Relaxed structures: Ga4AlP5

Films of Ga4AlP5 with (100) faces were cut to different thicknesses. Each has the bulk's composition, and bare surfaces. Indices refer to the conventional cell of the ordered crystal (I-4m2). On the cubic axes of the simpler crystal in which Al and Ga aren't told apart, (100) is of the type {110}. The in-plane lattice was held at the bulk's, and all atoms relaxed.

The (100) surface of Ga4AlP5 (I-4m2), 3.9 Å film, relaxed in PBE (Quantum ESPRESSO):
20
Lattice="3.8939 0 0 0 27.4701 0 0 0 14.9481" pbc="T T F"
P 0 14.846 6.134
P 0 20.362 6.318
P 0 26.022 6.283
P 0 3.797 6.389
P 0 9.466 6.407
Al 1.947 13.958 7.081
Ga 1.947 25.03 7.138
Ga 1.947 19.388 7.187
Ga 1.947 2.868 7.323
Ga 1.947 8.482 7.264
Ga 0 16.603 7.625
Ga 0 22.217 7.684
Ga 0 5.653 7.761
Ga 0 11.295 7.81
Al 0 0.222 7.867
P 1.947 23.201 8.541
P 1.947 6.627 8.63
P 1.947 17.532 8.559
P 1.947 12.287 8.665
P 1.947 1.111 8.814

The (100) surface of Ga4AlP5 (I-4m2), 5.8 Å film, relaxed in PBE (Quantum ESPRESSO):
30
Lattice="3.8939 0 0 0 27.4701 0 0 0 16.8961" pbc="T T F"
P 0 4.147 6.291
P 0 9.639 6.289
P 0 15.09 6.288
P 0 20.591 6.293
P 0 26.114 6.313
Ga 1.947 2.962 6.845
Ga 1.947 8.453 6.839
Al 1.947 13.932 6.841
Ga 1.947 19.403 6.843
Ga 1.947 24.935 6.867
P 1.947 1.193 8.448
Ga 0 5.281 8.448
P 1.947 6.696 8.448
Ga 0 10.766 8.448
P 1.947 12.185 8.448
Ga 0 16.225 8.448
P 1.947 17.642 8.448
Ga 0 21.728 8.448
P 1.947 23.147 8.448
Al 0 27.259 8.448
Ga 1.947 24.935 10.029
Ga 1.947 2.962 10.051
Ga 1.947 8.453 10.057
Al 1.947 13.932 10.055
Ga 1.947 19.403 10.053
P 0 4.147 10.605
P 0 9.639 10.607
P 0 15.09 10.608
P 0 20.591 10.604
P 0 26.114 10.583

The (100) surface of Ga4AlP5 (I-4m2), 7.8 Å film, relaxed in PBE (Quantum ESPRESSO):
40
Lattice="3.8939 0 0 0 27.4701 0 0 0 18.8442" pbc="T T F"
P 0 4.146 6.276
P 0 9.648 6.311
P 0 15.101 6.301
P 0 20.596 6.271
P 0 26.105 6.266
Ga 1.947 3.007 6.929
Ga 1.947 19.464 6.934
Ga 1.947 24.98 6.927
Ga 1.947 8.507 6.959
Al 1.947 13.997 6.969
Ga 0 5.362 8.334
Ga 0 16.337 8.346
Ga 0 21.833 8.316
Al 0 27.333 8.302
Ga 0 10.861 8.371
P 1.947 1.236 8.468
P 1.947 6.743 8.502
P 1.947 12.248 8.527
P 1.947 17.72 8.5
P 1.947 23.214 8.467
P 0 3.985 10.344
P 0 20.478 10.342
P 0 25.983 10.317
P 0 9.479 10.377
P 0 14.971 10.376
Ga 1.947 2.602 10.498
Ga 1.947 8.098 10.529
Al 1.947 13.598 10.542
Ga 1.947 19.097 10.51
Ga 1.947 24.596 10.473
Al 0 0.262 11.875
Ga 0 5.729 11.91
Ga 0 11.245 11.917
Ga 0 16.742 11.915
Ga 0 22.242 11.885
P 1.947 1.366 12.543
P 1.947 23.383 12.533
P 1.947 6.861 12.573
P 1.947 12.37 12.578
P 1.947 17.881 12.568
